Relaxed structures: HgZn5S6

In HgZn5S6, one S atom in 24 (site 5 of 6) was replaced by P, Cl or Bi. All runs used one cell of 48 atoms, in which the atoms and the lattice relaxed.

HgZn5S6 (P3m1), relaxed in r2SCAN+D3(BJ)-ATM:
{"group": "P3m1", "cell": {"a": 3.841, "c": 19.072}, "sites": [["Hg", "1c", "2/3", "1/3", 0.8391], ["S", "1a", 0, 0, 0.4548], ["S", "1a", 0, 0, 0.7773], ["S", "1b", "1/3", "2/3", 0.132], ["S", "1b", "1/3", "2/3", 0.6168], ["S", "1c", "2/3", "1/3", 0.2935], ["S", "1c", "2/3", "1/3", 0.9703], ["Zn", "1a", 0, 0, 0.3332], ["Zn", "1a", 0, 0, 0.6563], ["Zn", "1b", "1/3", "2/3", 0.01], ["Zn", "1b", "1/3", "2/3", 0.4949], ["Zn", "1c", "2/3", "1/3", 0.1718]]}

HgZn5S6 (P3m1), relaxed in r2SCAN0:
{"group": "P3m1", "cell": {"a": 3.859, "c": 19.095}, "sites": [["Hg", "1c", "2/3", "1/3", 0.1619], ["S", "1a", 0, 0, 0.3823], ["S", "1a", 0, 0, 0.8686], ["S", "1b", "1/3", "2/3", 0.2212], ["S", "1b", "1/3", "2/3", 0.5447], ["S", "1c", "2/3", "1/3", 0.0307], ["S", "1c", "2/3", "1/3", 0.7066], ["Zn", "1a", 0, 0, 0.5046], ["Zn", "1a", 0, 0, 0.991], ["Zn", "1b", "1/3", "2/3", 0.3429], ["Zn", "1b", "1/3", "2/3", 0.6668], ["Zn", "1c", "2/3", "1/3", 0.8287]]}

P substituting for S (site 5 of 6) in HgZn5S6 (P3m1), 1 in 24, spin-polarized, relaxed in r2SCAN:
{"group": "P3m1", "cell": {"a": 7.702, "c": 19.197}, "sites": [["Hg", "1c", "2/3", "1/3", 0.8449], ["Hg", "3d", 0.166, 0.332, 0.8376], ["P", "1a", 0, 0, 0.6172], ["S", "1a", 0, 0, 0.1315], ["S", "1b", "1/3", "2/3", 0.4553], ["S", "1b", "1/3", "2/3", 0.7764], ["S", "1c", "2/3", "1/3", 0.292], ["S", "1c", "2/3", "1/3", 0.9736], ["S", "3d", 0.0009, 0.5005, 0.1318], ["S", "3d", 0.1666, 0.3332, 0.9692], ["S", "3d", 0.1668, 0.3336, 0.2932], ["S", "3d", 0.3338, 0.1669, 0.4536], ["S", "3d", 0.3406, 0.1703, 0.7782], ["S", "3d", 0.5008, 0.0017, 0.617], ["Zn", "1a", 0, 0, 0.01], ["Zn", "1a", 0, 0, 0.4974], ["Zn", "1b", "1/3", "2/3", 0.3338], ["Zn", "1b", "1/3", "2/3", 0.6545], ["Zn", "1c", "2/3", "1/3", 0.1712], ["Zn", "3d", 0.0033, 0.5017, 0.0106], ["Zn", "3d", 0.1666, 0.3332, 0.1723], ["Zn", "3d", 0.3286, 0.1643, 0.6564], ["Zn", "3d", 0.3343, 0.1671, 0.3329], ["Zn", "3d", 0.501, 0.0021, 0.4944]]}

P substituting for S (site 5 of 6) in HgZn5S6 (P3m1), 1 in 24, spin-polarized, relaxed in PBEsol:
{"group": "P3m1", "cell": {"a": 7.655, "c": 19.052}, "sites": [["Hg", "1c", "2/3", "1/3", 0.8449], ["Hg", "3d", 0.1659, 0.3317, 0.8372], ["P", "1a", 0, 0, 0.6177], ["S", "1a", 0, 0, 0.1314], ["S", "1b", "1/3", "2/3", 0.4556], ["S", "1b", "1/3", "2/3", 0.7768], ["S", "1c", "2/3", "1/3", 0.292], ["S", "1c", "2/3", "1/3", 0.9735], ["S", "3d", 0.001, 0.5005, 0.1317], ["S", "3d", 0.1665, 0.3331, 0.9687], ["S", "3d", 0.1668, 0.3336, 0.2933], ["S", "3d", 0.3336, 0.1668, 0.4539], ["S", "3d", 0.341, 0.1705, 0.7786], ["S", "3d", 0.5009, 0.0018, 0.6173], ["Zn", "1a", 0, 0, 0.0096], ["Zn", "1a", 0, 0, 0.4975], ["Zn", "1b", "1/3", "2/3", 0.3339], ["Zn", "1b", "1/3", "2/3", 0.6546], ["Zn", "1c", "2/3", "1/3", 0.1709], ["Zn", "3d", 0.0036, 0.5018, 0.0102], ["Zn", "3d", 0.1666, 0.3332, 0.1722], ["Zn", "3d", 0.3289, 0.1644, 0.6566], ["Zn", "3d", 0.3344, 0.1672, 0.3329], ["Zn", "3d", 0.5011, 0.0021, 0.4946]]}

P substituting for S (site 5 of 6) in HgZn5S6 (P3m1), 1 in 24, spin-polarized, relaxed in r2SCAN+D3(BJ)-ATM:
{"group": "P3m1", "cell": {"a": 7.669, "c": 19.134}, "sites": [["Hg", "1c", "2/3", "1/3", 0.8453], ["Hg", "3d", 0.166, 0.332, 0.8377], ["P", "1a", 0, 0, 0.6172], ["S", "1a", 0, 0, 0.1315], ["S", "1b", "1/3", "2/3", 0.4553], ["S", "1b", "1/3", "2/3", 0.7761], ["S", "1c", "2/3", "1/3", 0.292], ["S", "1c", "2/3", "1/3", 0.9738], ["S", "3d", 0.001, 0.5005, 0.1318], ["S", "3d", 0.1666, 0.3331, 0.9692], ["S", "3d", 0.1668, 0.3336, 0.2932], ["S", "3d", 0.3337, 0.1669, 0.4536], ["S", "3d", 0.3409, 0.1704, 0.7781], ["S", "3d", 0.5009, 0.0018, 0.6169], ["Zn", "1a", 0, 0, 0.0101], ["Zn", "1a", 0, 0, 0.4974], ["Zn", "1b", "1/3", "2/3", 0.3339], ["Zn", "1b", "1/3", "2/3", 0.6543], ["Zn", "1c", "2/3", "1/3", 0.1712], ["Zn", "3d", 0.0035, 0.5017, 0.0106], ["Zn", "3d", 0.1666, 0.3332, 0.1724], ["Zn", "3d", 0.3288, 0.1644, 0.6564], ["Zn", "3d", 0.3343, 0.1671, 0.3329], ["Zn", "3d", 0.5011, 0.0021, 0.4944]]}

Cl substituting for S (site 5 of 6) in HgZn5S6 (P3m1), 1 in 24, spin-polarized, relaxed in r2SCAN:
{"group": "P3m1", "cell": {"a": 7.723, "c": 19.332}, "sites": [["Cl", "1a", 0, 0, 0.6115], ["Hg", "1c", "2/3", "1/3", 0.84], ["Hg", "3d", 0.168, 0.3359, 0.8418], ["S", "1a", 0, 0, 0.1336], ["S", "1b", "1/3", "2/3", 0.4532], ["S", "1b", "1/3", "2/3", 0.7768], ["S", "1c", "2/3", "1/3", 0.2933], ["S", "1c", "2/3", "1/3", 0.9729], ["S", "3d", 0.0002, 0.5001, 0.1337], ["S", "3d", 0.0029, 0.5014, 0.6138], ["S", "3d", 0.1666, 0.3332, 0.2936], ["S", "3d", 0.1667, 0.3334, 0.9731], ["S", "3d", 0.3294, 0.1647, 0.7763], ["S", "3d", 0.3352, 0.1676, 0.4534], ["Zn", "1a", 0, 0, 0.0114], ["Zn", "1a", 0, 0, 0.4831], ["Zn", "1b", "1/3", "2/3", 0.3316], ["Zn", "1b", "1/3", "2/3", 0.6595], ["Zn", "1c", "2/3", "1/3", 0.1714], ["Zn", "3d", 0.0019, 0.501, 0.4929], ["Zn", "3d", 0.1666, 0.3333, 0.1718], ["Zn", "3d", 0.3339, 0.1669, 0.3312], ["Zn", "3d", 0.3628, 0.1814, 0.6608], ["Zn", "3d", 0.5004, 0.0009, 0.0116]]}

Cl substituting for S (site 5 of 6) in HgZn5S6 (P3m1), 1 in 24, spin-polarized, relaxed in PBEsol:
{"group": "P3m1", "cell": {"a": 7.681, "c": 19.167}, "sites": [["Cl", "1a", 0, 0, 0.6127], ["Hg", "1c", "2/3", "1/3", 0.8392], ["Hg", "3d", 0.1683, 0.3367, 0.8416], ["S", "1a", 0, 0, 0.1331], ["S", "1b", "1/3", "2/3", 0.4534], ["S", "1b", "1/3", "2/3", 0.7775], ["S", "1c", "2/3", "1/3", 0.2932], ["S", "1c", "2/3", "1/3", 0.9716], ["S", "3d", 0.0001, 0.5, 0.1332], ["S", "3d", 0.0031, 0.5015, 0.6145], ["S", "3d", 0.1666, 0.3332, 0.2934], ["S", "3d", 0.1667, 0.3334, 0.9723], ["S", "3d", 0.3288, 0.1644, 0.7778], ["S", "3d", 0.3354, 0.1677, 0.4536], ["Zn", "1a", 0, 0, 0.0108], ["Zn", "1a", 0, 0, 0.4837], ["Zn", "1b", "1/3", "2/3", 0.3314], ["Zn", "1b", "1/3", "2/3", 0.6595], ["Zn", "1c", "2/3", "1/3", 0.1712], ["Zn", "3d", 0.0019, 0.501, 0.4931], ["Zn", "3d", 0.1666, 0.3333, 0.1714], ["Zn", "3d", 0.3338, 0.1669, 0.3311], ["Zn", "3d", 0.3611, 0.1806, 0.6613], ["Zn", "3d", 0.5006, 0.0013, 0.0109]]}

Cl substituting for S (site 5 of 6) in HgZn5S6 (P3m1), 1 in 24, spin-polarized, relaxed in r2SCAN+D3(BJ)-ATM:
{"group": "P3m1", "cell": {"a": 7.69, "c": 19.27}, "sites": [["Cl", "1a", 0, 0, 0.6114], ["Hg", "1c", "2/3", "1/3", 0.8401], ["Hg", "3d", 0.1679, 0.3359, 0.8421], ["S", "1a", 0, 0, 0.1336], ["S", "1b", "1/3", "2/3", 0.453], ["S", "1b", "1/3", "2/3", 0.7767], ["S", "1c", "2/3", "1/3", 0.2934], ["S", "1c", "2/3", "1/3", 0.9729], ["S", "3d", 0.0002, 0.5001, 0.1338], ["S", "3d", 0.0031, 0.5015, 0.6137], ["S", "3d", 0.1666, 0.3332, 0.2936], ["S", "3d", 0.1667, 0.3335, 0.9732], ["S", "3d", 0.329, 0.1645, 0.7761], ["S", "3d", 0.3353, 0.1676, 0.4533], ["Zn", "1a", 0, 0, 0.0116], ["Zn", "1a", 0, 0, 0.4832], ["Zn", "1b", "1/3", "2/3", 0.3315], ["Zn", "1b", "1/3", "2/3", 0.6594], ["Zn", "1c", "2/3", "1/3", 0.1715], ["Zn", "3d", 0.002, 0.501, 0.4928], ["Zn", "3d", 0.1666, 0.3332, 0.1718], ["Zn", "3d", 0.3339, 0.1669, 0.3312], ["Zn", "3d", 0.362, 0.181, 0.6606], ["Zn", "3d", 0.5005, 0.001, 0.0117]]}

Bi substituting for S (site 5 of 6) in HgZn5S6 (P3m1), 1 in 24, spin-polarized, relaxed in r2SCAN:
{"group": "P3m1", "cell": {"a": 7.75, "c": 19.33}, "sites": [["Bi", "1a", 0, 0, 0.6166], ["Hg", "1c", "2/3", "1/3", 0.8548], ["Hg", "3d", 0.1667, 0.3335, 0.8371], ["S", "1a", 0, 0, 0.1314], ["S", "1b", "1/3", "2/3", 0.4549], ["S", "1b", "1/3", "2/3", 0.776], ["S", "1c", "2/3", "1/3", 0.2881], ["S", "1c", "2/3", "1/3", 0.9806], ["S", "3d", 0.0028, 0.5014, 0.1319], ["S", "3d", 0.1667, 0.3333, 0.9694], ["S", "3d", 0.167, 0.3341, 0.2923], ["S", "3d", 0.3394, 0.1697, 0.4493], ["S", "3d", 0.3492, 0.1746, 0.7839], ["S", "3d", 0.5003, 0.0006, 0.6158], ["Zn", "1a", 0, 0, 0.0099], ["Zn", "1a", 0, 0, 0.4824], ["Zn", "1b", "1/3", "2/3", 0.333], ["Zn", "1b", "1/3", "2/3", 0.6558], ["Zn", "1c", "2/3", "1/3", 0.168], ["Zn", "3d", 0.0074, 0.5037, 0.0113], ["Zn", "3d", 0.1666, 0.3332, 0.1718], ["Zn", "3d", 0.3373, 0.1686, 0.3293], ["Zn", "3d", 0.3639, 0.1819, 0.6648], ["Zn", "3d", 0.5015, 0.0031, 0.4926]]}

Bi substituting for S (site 5 of 6) in HgZn5S6 (P3m1), 1 in 24, spin-polarized, relaxed in PBEsol:
{"group": "P3m1", "cell": {"a": 7.699, "c": 19.189}, "sites": [["Bi", "1a", 0, 0, 0.617], ["Hg", "1c", "2/3", "1/3", 0.8553], ["Hg", "3d", 0.1666, 0.3331, 0.8368], ["S", "1a", 0, 0, 0.1312], ["S", "1b", "1/3", "2/3", 0.4551], ["S", "1b", "1/3", "2/3", 0.7764], ["S", "1c", "2/3", "1/3", 0.2879], ["S", "1c", "2/3", "1/3", 0.9811], ["S", "3d", 0.003, 0.5015, 0.1318], ["S", "3d", 0.1666, 0.3331, 0.9688], ["S", "3d", 0.167, 0.334, 0.2924], ["S", "3d", 0.3394, 0.1697, 0.4495], ["S", "3d", 0.35, 0.175, 0.7843], ["S", "3d", 0.5001, 0.0002, 0.6159], ["Zn", "1a", 0, 0, 0.0095], ["Zn", "1a", 0, 0, 0.4821], ["Zn", "1b", "1/3", "2/3", 0.333], ["Zn", "1b", "1/3", "2/3", 0.6562], ["Zn", "1c", "2/3", "1/3", 0.1675], ["Zn", "3d", 0.008, 0.504, 0.0109], ["Zn", "3d", 0.1665, 0.3331, 0.1717], ["Zn", "3d", 0.3375, 0.1687, 0.3292], ["Zn", "3d", 0.3648, 0.1824, 0.6652], ["Zn", "3d", 0.5015, 0.0029, 0.4928]]}

Bi substituting for S (site 5 of 6) in HgZn5S6 (P3m1), 1 in 24, spin-polarized, relaxed in r2SCAN+D3(BJ)-ATM:
{"group": "P3m1", "cell": {"a": 7.716, "c": 19.266}, "sites": [["Bi", "1a", 0, 0, 0.6166], ["Hg", "1c", "2/3", "1/3", 0.8552], ["Hg", "3d", 0.1668, 0.3336, 0.8372], ["S", "1a", 0, 0, 0.1314], ["S", "1b", "1/3", "2/3", 0.4549], ["S", "1b", "1/3", "2/3", 0.7756], ["S", "1c", "2/3", "1/3", 0.288], ["S", "1c", "2/3", "1/3", 0.981], ["S", "3d", 0.0029, 0.5015, 0.132], ["S", "3d", 0.1666, 0.3332, 0.9694], ["S", "3d", 0.167, 0.3341, 0.2924], ["S", "3d", 0.3394, 0.1697, 0.4492], ["S", "3d", 0.3496, 0.1748, 0.7838], ["S", "3d", 0.5003, 0.0005, 0.6156], ["Zn", "1a", 0, 0, 0.0099], ["Zn", "1a", 0, 0, 0.4822], ["Zn", "1b", "1/3", "2/3", 0.3331], ["Zn", "1b", "1/3", "2/3", 0.6556], ["Zn", "1c", "2/3", "1/3", 0.1679], ["Zn", "3d", 0.0077, 0.5038, 0.0114], ["Zn", "3d", 0.1665, 0.3331, 0.1719], ["Zn", "3d", 0.3374, 0.1687, 0.3292], ["Zn", "3d", 0.3642, 0.1821, 0.6648], ["Zn", "3d", 0.5016, 0.0031, 0.4926]]}
